Relaxed structures: AgRhO2

The amount of Mn in AgRhO2 was varied, by putting it in place of one Ag atom in cells of 28 and 16 atoms. In each cell the atoms and the lattice relaxed.

AgRhO2 (R-3m), relaxed in r2SCAN (VASP):
{"group": "R-3m", "cell": {"a": 3.079, "c": 18.675}, "sites": [["Ag", "3a", 0, 0, 0], ["O", "6c", 0, 0, 0.1125], ["Rh", "3b", 0, 0, 0.5]]}

AgRhO2 (R-3m), relaxed in PBEsol+U (SIESTA):
{"group": "R-3m", "cell": {"a": 3.057, "c": 18.713}, "sites": [["Ag", "3a", 0, 0, 0], ["O", "6c", 0, 0, 0.1129], ["Rh", "3b", 0, 0, 0.5]]}

Mn substituting for Ag in AgRhO2 (R-3m), 14.3% Mn, spin-polarized, relaxed in PBE (VASP):
{"group": "R-3", "cell": {"a": 8.224, "c": 18.701}, "sites": [["Ag", "18f", 0.0495, 0.2418, 0.6675], ["Mn", "3a", 0, 0, 0], ["O", "6c", 0, 0, 0.1039], ["O", "18f", 0.0419, 0.2365, 0.5536], ["O", "18f", 0.0476, 0.2353, 0.7815], ["Rh", "3b", 0, 0, 0.5], ["Rh", "18f", 0.0485, 0.2378, 0.1649]]}

Mn substituting for Ag in AgRhO2 (R-3m), 14.3% Mn, spin-polarized, relaxed in PBEsol+U (SIESTA):
{"group": "R-3", "cell": {"a": 8.1, "c": 18.621}, "sites": [["Ag", "18f", 0.0468, 0.2381, 0.6672], ["Mn", "3a", 0, 0, 0], ["O", "6c", 0, 0, 0.1069], ["O", "18f", 0.0437, 0.2371, 0.5538], ["O", "18f", 0.0477, 0.2361, 0.7807], ["Rh", "3b", 0, 0, 0.5], ["Rh", "18f", 0.0482, 0.2379, 0.1655]]}

Mn substituting for Ag in AgRhO2 (R-3m), 25% Mn, spin-polarized, relaxed in PBE (VASP):
{"group": "R-3m", "cell": {"a": 6.232, "c": 18.535}, "sites": [["Ag", "9e", 0, 0.5, 0], ["Mn", "3a", 0, 0, 0], ["O", "6c", 0, 0, 0.1063], ["O", "18h", 0.001, 0.5005, 0.886], ["Rh", "3b", 0, 0, 0.5], ["Rh", "9d", 0, 0.5, 0.5]]}

Mn substituting for Ag in AgRhO2 (R-3m), 25% Mn, spin-polarized, relaxed in r2SCAN (VASP):
{"group": "R-3m", "cell": {"a": 6.178, "c": 18.436}, "sites": [["Ag", "9e", 0, 0.5, 0], ["Mn", "3a", 0, 0, 0], ["O", "6c", 0, 0, 0.1066], ["O", "18h", 0.0009, 0.5005, 0.8868], ["Rh", "3b", 0, 0, 0.5], ["Rh", "9d", 0, 0.5, 0.5]]}

Mn substituting for Ag in AgRhO2 (R-3m), 25% Mn, spin-polarized, relaxed in PBEsol+U (SIESTA):
{"group": "R-3m", "cell": {"a": 6.14, "c": 18.502}, "sites": [["Ag", "9e", 0, 0.5, 0], ["Mn", "3a", 0, 0, 0], ["O", "6c", 0, 0, 0.1086], ["O", "18h", 0.0006, 0.5003, 0.8865], ["Rh", "3b", 0, 0, 0.5], ["Rh", "9d", 0, 0.5, 0.5]]}
